Relaxed structures: Cu2GeSe3

In Cu2GeSe3, one Ge atom in 5 was replaced by Al, Si or Ga. All runs used one cell of 30 atoms, in which the atoms and the lattice relaxed.

Cu2GeSe3 (Imm2), relaxed in HSE06:
{"group": "Imm2", "cell": {"a": 3.956, "b": 11.786, "c": 5.625}, "sites": [["Cu", "4d", 0, 0.1663, 0.9998], ["Ge", "2b", 0, 0.5, 0.0329], ["Se", "2a", 0, 0, 0.2627], ["Se", "4d", 0, 0.3321, 0.256]]}

Al substituting for Ge in Cu2GeSe3 (Imm2), 1 in 5, relaxed in r2SCAN:
30
Lattice="5.878 5.8736 2.797 5.878 -5.8736 2.797 7.8378 0 -5.5951" pbc="T T T"
Se 9.804 0 -4.231
Cu 9.796 -1.972 -2.799
Cu 9.796 1.972 -2.799
Se 7.828 -1.996 -1.46
Se 11.764 -1.997 -1.466
Se 15.682 -2.003 -1.454
Se 7.828 1.996 -1.46
Se 11.764 1.997 -1.466
Se 15.682 2.003 -1.454
Al 3.919 0 -0.158
Ge 7.814 0 -0.164
Ge 11.752 0 -0.173
Ge 15.676 0 -0.168
Cu 7.844 -3.895 -0.004
Cu 11.745 -3.901 -0.01
Cu 7.844 3.895 -0.004
Cu 11.745 3.901 -0.01
Se 5.875 -3.88 1.336
Se 5.875 3.88 1.336
Se 9.796 -3.895 1.359
Se 5.877 0 1.359
Se 9.788 0 1.37
Se 13.711 0 1.388
Se 17.641 0 1.38
Se 9.796 3.895 1.359
Cu 5.886 -1.975 2.781
Cu 9.795 -1.979 2.779
Cu 5.886 1.975 2.781
Cu 9.795 1.979 2.779
Ge 11.78 0 5.438

Al substituting for Ge in Cu2GeSe3 (Imm2), 1 in 5, relaxed in HSE06:
30
Lattice="5.8462 5.9038 2.838 5.8462 -5.9038 2.838 7.7944 0 -5.6749" pbc="T T T"
Se 9.727 0 -4.327
Cu 9.733 -1.967 -2.838
Cu 9.733 1.967 -2.838
Se 11.703 -1.979 -1.464
Se 11.703 1.979 -1.464
Se 7.777 -1.981 -1.448
Se 15.603 -1.99 -1.437
Se 7.777 1.981 -1.448
Se 15.603 1.99 -1.437
Al 3.897 0 -0.175
Ge 7.772 0 -0.174
Ge 11.693 0 -0.192
Ge 15.592 0 -0.18
Cu 7.806 -3.912 0.003
Cu 11.67 -3.915 -0.008
Cu 7.806 3.912 0.003
Cu 11.67 3.915 -0.008
Se 5.866 0 1.344
Se 9.746 0 1.334
Se 5.843 -3.927 1.389
Se 9.741 -3.925 1.403
Se 13.636 0 1.354
Se 17.535 0 1.355
Se 5.843 3.927 1.389
Se 9.741 3.925 1.403
Cu 5.867 -1.975 2.817
Cu 9.745 -1.989 2.815
Cu 5.867 1.975 2.817
Cu 9.745 1.989 2.815
Ge 11.711 0 5.514

Si substituting for Ge in Cu2GeSe3 (Imm2), 1 in 5, relaxed in r2SCAN:
30
Lattice="5.9537 5.8461 2.7686 5.9537 -5.8461 2.7686 7.9382 0 -5.5368" pbc="T T T"
Se 10.017 0 -4.225
Cu 9.945 -1.96 -2.782
Cu 13.856 -1.952 -2.773
Cu 9.945 1.96 -2.782
Cu 13.856 1.952 -2.773
Se 7.961 -1.991 -1.455
Se 15.856 -1.985 -1.471
Se 7.961 1.991 -1.455
Se 15.856 1.985 -1.471
Se 11.897 -2.003 -1.424
Se 11.897 2.003 -1.424
Si 3.968 0 -0.15
Ge 7.926 0 -0.17
Ge 11.897 0 -0.153
Ge 15.88 0 -0.17
Cu 7.949 -3.9 0.004
Cu 11.917 -3.917 0.025
Cu 7.949 3.9 0.004
Cu 11.917 3.917 0.025
Se 5.957 -3.852 1.304
Se 5.853 0 1.313
Se 17.879 0 1.349
Se 5.957 3.852 1.304
Se 9.928 -3.938 1.373
Se 9.905 0 1.369
Se 13.899 0 1.355
Se 9.928 3.938 1.373
Cu 9.916 -1.965 2.773
Cu 9.916 1.965 2.773
Ge 11.929 0 5.357

Si substituting for Ge in Cu2GeSe3 (Imm2), 1 in 5, relaxed in HSE06:
30
Lattice="5.9039 5.8772 2.8143 5.9039 -5.8772 2.8143 7.8718 0 -5.6285" pbc="T T T"
Se 9.911 0 -4.338
Cu 9.856 -1.951 -2.828
Cu 13.746 -1.946 -2.819
Cu 13.746 1.946 -2.819
Cu 9.856 1.951 -2.828
Se 15.729 -1.975 -1.454
Se 15.729 1.975 -1.454
Se 7.888 -1.981 -1.44
Se 11.798 -1.986 -1.419
Se 7.888 1.981 -1.44
Se 11.798 1.986 -1.419
Si 3.936 0 -0.175
Ge 7.86 0 -0.198
Ge 11.797 0 -0.18
Ge 15.749 0 -0.198
Cu 7.886 -3.932 0.006
Cu 11.812 -3.943 0.02
Cu 7.886 3.932 0.006
Cu 11.812 3.943 0.02
Se 5.827 0 1.294
Se 9.821 0 1.347
Se 13.783 0 1.334
Se 17.73 0 1.327
Se 9.845 -3.978 1.425
Se 5.907 -3.894 1.365
Se 5.907 3.894 1.365
Se 9.845 3.978 1.425
Cu 9.834 -1.969 2.814
Cu 9.834 1.969 2.814
Ge 11.826 0 5.42

Ga substituting for Ge in Cu2GeSe3 (Imm2), 1 in 5, relaxed in r2SCAN:
30
Lattice="5.8858 5.8761 2.7949 5.8858 -5.8761 2.7949 7.8485 0 -5.5915" pbc="T T T"
Se 9.806 0 -4.218
Cu 9.803 -1.966 -2.798
Cu 9.803 1.966 -2.798
Se 7.833 -1.994 -1.459
Se 11.781 -1.994 -1.472
Se 7.833 1.994 -1.459
Se 11.781 1.994 -1.472
Se 15.706 -2.004 -1.449
Se 15.706 2.004 -1.449
Ga 3.925 0 -0.182
Ge 7.821 0 -0.157
Ge 11.77 0 -0.174
Ge 15.697 0 -0.165
Cu 7.852 -3.893 -0.005
Cu 11.757 -3.896 -0.015
Cu 7.852 3.893 -0.005
Cu 11.757 3.896 -0.015
Se 5.885 -3.883 1.34
Se 9.807 -3.871 1.342
Se 5.885 3.883 1.34
Se 9.807 3.871 1.342
Se 5.897 0 1.369
Se 9.807 0 1.369
Se 13.728 0 1.389
Se 17.66 0 1.383
Cu 5.901 -1.972 2.778
Cu 9.811 -1.976 2.782
Cu 5.901 1.972 2.778
Cu 9.811 1.976 2.782
Ge 11.796 0 5.444

Ga substituting for Ge in Cu2GeSe3 (Imm2), 1 in 5, relaxed in HSE06:
30
Lattice="5.8535 5.9073 2.8371 5.8535 -5.9073 2.8371 7.804 0 -5.6728" pbc="T T T"
Se 9.729 0 -4.315
Cu 9.74 -1.965 -2.835
Cu 9.74 1.965 -2.835
Se 11.719 -1.977 -1.469
Se 11.719 1.977 -1.469
Se 7.783 -1.979 -1.447
Se 15.623 -1.991 -1.432
Se 7.783 1.979 -1.447
Se 15.623 1.991 -1.432
Ga 3.902 0 -0.199
Ge 7.781 0 -0.166
Ge 11.709 0 -0.193
Ge 15.611 0 -0.176
Cu 7.812 -3.911 0.001
Cu 11.684 -3.912 -0.013
Cu 7.812 3.911 0.001
Cu 11.684 3.912 -0.013
Se 9.762 0 1.333
Se 5.852 -3.932 1.393
Se 9.752 -3.902 1.388
Se 5.885 0 1.354
Se 13.652 0 1.355
Se 17.553 0 1.359
Se 5.852 3.932 1.393
Se 9.752 3.902 1.388
Cu 5.881 -1.975 2.815
Cu 9.759 -1.985 2.822
Cu 5.881 1.975 2.815
Cu 9.759 1.985 2.822
Ge 11.726 0 5.522
